In3GaSe5S (P1)

In3GaSe5S was modelled from In3GaS6 (R3; itself made from In2S3 by substitution) by replacing 83.3% of the S by Se in an ordered pattern.

Structure relaxed by PBE in the program VASP.

Computing times, on virtual CPUs of a shared server
Method | k-points | One run
PBE (VASP) | 6×6×6 | 3.4 min on 8 CPUs
One run is the wall time to compute the 10-atom cell from scratch, at fixed geometry with those k-points, plus any analysis of its bands, orbitals and charges, which differs between methods.

The density of states is a broadened average over interpolated bands, and can be 20% or more from the value at the Fermi level itself. The orbitals' densities at the program's own Fermi level add up to more than the PBE density of states. Two such values in three are over 10% too low, and some by half. The formation energy's elemental references include the S8 molecule.

Method | Formation energy (eV/atom) | Volume per atom (Å³) | Density of states within 0.4 eV of E_F (states/eV per atom)
PBE | −0.448 | 24.96 | 0.04

It has no band gap in PBE, and the states at the Fermi level are mainly Se p and In s. The machine-learned potential MACE-MPA-0 has no result, as it relaxes the crystal to another structure.

Its PBE energy of mixing from In3GaS6 and In3GaSe6 in the R3 structure is +3 meV/atom.

data_In3GaSe5S
_symmetry_space_group_name_H-M 'P1'
_symmetry_Int_Tables_number 1
_cell_length_a 6.827
_cell_length_b 6.86
_cell_length_c 7.267
_cell_angle_alpha 62.23
_cell_angle_beta 62.73
_cell_angle_gamma 60.18
loop_
_atom_site_label
_atom_site_fract_x
_atom_site_fract_y
_atom_site_fract_z
Se1 0.2534 0.536 0.258
Se2 0.9582 0.2482 0.2529
S1 0.5332 0.9594 0.2572
Se3 0.775 0.4318 0.7505
Se4 0.438 0.0451 0.746
Se5 0.0491 0.7673 0.7443
Ga1 0.1443 0.1453 0.5534
In1 0.3649 0.3556 0.9275
In2 0.6408 0.6589 0.0762
In3 0.8432 0.8524 0.434